Relaxed structures: BaIr2Ga9

In BaIr2Ga9, one Ir atom in 4 was replaced by Ru or Pt. All runs used one cell of 24 atoms, in which the atoms and the lattice relaxed.

Ru substituting for Ir in BaIr2Ga9 (P6/mmm), 1 in 4, relaxed in r2SCAN (VASP):
{"group": "P-6m2", "cell": {"a": 8.162, "c": 7.958}, "sites": [["Ba", "1a", 0, 0, 0], ["Ba", "1b", 0, 0, 0.5], ["Ga", "3j", 0.0018, 0.5009, 0], ["Ga", "3k", 0.5, 0, 0.5], ["Ga", "6n", 0.2068, 0.4136, 0.2473], ["Ga", "6n", 0.4105, 0.2052, 0.2501], ["Ir", "1d", "1/3", "2/3", 0.5], ["Ir", "1e", "2/3", "1/3", 0], ["Ir", "1f", "2/3", "1/3", 0.5], ["Ru", "1c", "1/3", "2/3", 0]]}

Ru substituting for Ir in BaIr2Ga9 (P6/mmm), 1 in 4, relaxed in PBEsol (GPAW):
{"group": "P-6m2", "cell": {"a": 8.168, "c": 7.868}, "sites": [["Ba", "1e", "2/3", "1/3", 0], ["Ba", "1f", "2/3", "1/3", 0.5], ["Ga", "3j", 0.1656, 0.3312, 0], ["Ga", "3k", 0.1667, 0.3333, 0.5], ["Ga", "6n", 0.0768, 0.5384, 0.25], ["Ga", "6n", 0.254, 0.127, 0.2471], ["Ir", "1b", 0, 0, 0.5], ["Ir", "1c", "1/3", "2/3", 0], ["Ir", "1d", "1/3", "2/3", 0.5], ["Ru", "1a", 0, 0, 0]]}

Pt substituting for Ir in BaIr2Ga9 (P6/mmm), 1 in 4, relaxed in r2SCAN (VASP):
{"group": "P-6m2", "cell": {"a": 8.129, "c": 8.12}, "sites": [["Ba", "1e", "2/3", "1/3", 0], ["Ba", "1f", "2/3", "1/3", 0.5], ["Ga", "3j", 0.167, 0.334, 0], ["Ga", "3k", 0.1668, 0.3336, 0.5], ["Ga", "6n", 0.08, 0.54, 0.2496], ["Ga", "6n", 0.2586, 0.1293, 0.2536], ["Ir", "1b", 0, 0, 0.5], ["Ir", "1c", "1/3", "2/3", 0], ["Ir", "1d", "1/3", "2/3", 0.5], ["Pt", "1a", 0, 0, 0]]}

Pt substituting for Ir in BaIr2Ga9 (P6/mmm), 1 in 4, relaxed in PBEsol (GPAW):
{"group": "P-6m2", "cell": {"a": 8.151, "c": 8.016}, "sites": [["Ba", "1a", 0, 0, 0], ["Ba", "1b", 0, 0, 0.5], ["Ga", "3j", 0.5003, 0.0007, 0], ["Ga", "3k", 0.5001, 0.0002, 0.5], ["Ga", "6n", 0.2042, 0.4083, 0.2533], ["Ga", "6n", 0.4132, 0.2066, 0.2497], ["Ir", "1d", "1/3", "2/3", 0.5], ["Ir", "1e", "2/3", "1/3", 0], ["Ir", "1f", "2/3", "1/3", 0.5], ["Pt", "1c", "1/3", "2/3", 0]]}
